Relaxed structures: Ge2ZrTiO8

In Ge2ZrTiO8, a fraction x of the Zr atoms was replaced by Nb. Every composition used one cell of 24 atoms with 2 of these sites, and the atoms and the lattice relaxed.

Ge2NbTiO8 (C222), spin-polarized, relaxed in PBEsol:
{"group": "C222", "cell": {"a": 5.3, "b": 9.855, "c": 5.299}, "sites": [["Ge", "4k", 0.25, 0.25, 0.757], ["Nb", "2c", 0, 0.5, 0.5], ["O", "4g", 0, 0.207, 0], ["O", "4h", 0, 0.2908, 0.5], ["O", "8l", 0.2499, 0.0575, 0.7517], ["Ti", "2a", 0, 0, 0]]}
